Computed properties of BaCaBiAsO6 (R3)

This crystal was derived from Ca2BiSbO6 (R-3) by replacing 50% of the Ca by Ba in an ordered pattern, then replacing Sb by As.

Our DFT code relaxed the cell in r2SCAN, with our DFT code's soft PAW datasets, plane waves to 500 eV, Gaussian smearing of 0.02 eV. A copy was also relaxed with the hybrid HSE06 (VASP) and PBEsol (our DFT code).

Computing times, on virtual CPUs of a shared AMD EPYC server
Method | k-points | One run
r2SCAN (our DFT code) | 6×6×6 | 94 s on 1 CPU
PBEsol (our DFT code) | 6×6×6 | 54 s on 1 CPU
HSE06 (VASP) | 3×3×3 | not given
One run is the wall time to compute the 10-atom cell from scratch, at fixed geometry with those k-points, plus any analysis of its bands, orbitals and charges, which differs between methods. Semilocal runs correct the energies, forces and stresses of HSE06 (VASP) for a coarse k-mesh, and a single run's time leaves them out.

Spin-orbit coupling is left out of the properties listed below, though the crystal holds Bi. A static permittivity above about 25 can be sensitive to the pseudopotential for Ba. Programs then differ by 10 to 40%, and two that agree can share an error. The HSE06 k-mesh is coarse, which can put its gap about 0.05 eV off.

The crystal is trigonal (R3). Its primitive cell in JSON:
{"lattice_angstrom": [[2.9344, 1.6941, 4.6376], [-2.9344, 1.6941, 4.6376], [0.0, -3.3883, 4.6376]], "species": ["O", "O", "O", "O", "O", "O", "Ba", "Ca", "As", "Bi"], "fractional": [[0.6722, 0.7803, 0.2984], [0.3735, 0.1944, 0.71], [0.2984, 0.6722, 0.7803], [0.71, 0.3735, 0.1944], [0.7803, 0.2984, 0.6722], [0.1944, 0.71, 0.3735], [0.2491, 0.2491, 0.2491], [0.7262, 0.7262, 0.7262], [0.4987, 0.4987, 0.4987], [0.9971, 0.9971, 0.9971]]}

Property | r2SCAN | HSE06 | PBEsol
Band gap (eV) | 2.35 | 3.03 | 1.89
Formation energy (eV/atom) | −2.080 | −1.960 | −2.003
Volume per atom (Å³) | 13.83 | 13.76 | 13.72
Mean static permittivity | 33.2 | n/a | 31.7

In r2SCAN the gap is indirect; the valence edge is mainly O p; the conduction edge is mainly Bi p, O p and As s.

At 0 K, r2SCAN finds no imaginary vibration at the zone centre.